Relaxed structures: DyTi2InGa3

Shear strain was applied to DyTi2InGa3 between [001] and [010]. The strain is the decrease of the right angle between them, in hundredths of a radian. Indices refer to the conventional cell of the ordered crystal (Fmm2). On the tetragonal axes of the simpler crystal in which In and Ga aren't told apart, [001] is of the type <110> and [010] is of the type <110>. Only the atoms relaxed in the strained cells.

DyTi2InGa3 (Fmm2), +1.8% shear strain between [001] and [010], spin-polarized, relaxed in PBEsol:
{"group": "Cm", "cell": {"a": 9.548, "b": 5.456, "c": 6.769, "beta": 133.81}, "sites": [["Dy", "2a", 0.4949, 0.5, 0.9995], ["Ga", "2a", 0.1897, 0.5, 0.9994], ["Ga", "2a", 0.21, 0.5, 0.414], ["Ga", "2a", 0.2958, 0, 0.5842], ["In", "2a", 0.3102, 0, 0.0012], ["Ti", "4b", 0.4997, 0.2514, 0.5009]]}

DyTi2InGa3 (Fmm2), +3.6% shear strain between [001] and [010], spin-polarized, relaxed in PBEsol:
{"group": "Cm", "cell": {"a": 9.549, "b": 5.456, "c": 6.708, "beta": 133.28}, "sites": [["Dy", "2a", 0.4945, 0.5, 0.9988], ["Ga", "2a", 0.1896, 0.5, 0.999], ["Ga", "2a", 0.2094, 0.5, 0.4133], ["Ga", "2a", 0.2954, 0, 0.583], ["In", "2a", 0.3107, 0, 0.0022], ["Ti", "4b", 0.0002, 0.2476, 0.5019]]}

DyTi2InGa3 (Fmm2), +5.4% shear strain between [001] and [010], spin-polarized, relaxed in PBEsol:
{"group": "Cm", "cell": {"a": 9.551, "b": 5.456, "c": 6.646, "beta": 132.75}, "sites": [["Dy", "2a", 0.4942, 0.5, 0.998], ["Ga", "2a", 0.1895, 0.5, 0.9987], ["Ga", "2a", 0.2088, 0.5, 0.4128], ["Ga", "2a", 0.2949, 0, 0.5815], ["In", "2a", 0.3111, 0, 0.0032], ["Ti", "4b", 0.0008, 0.2467, 0.5029]]}
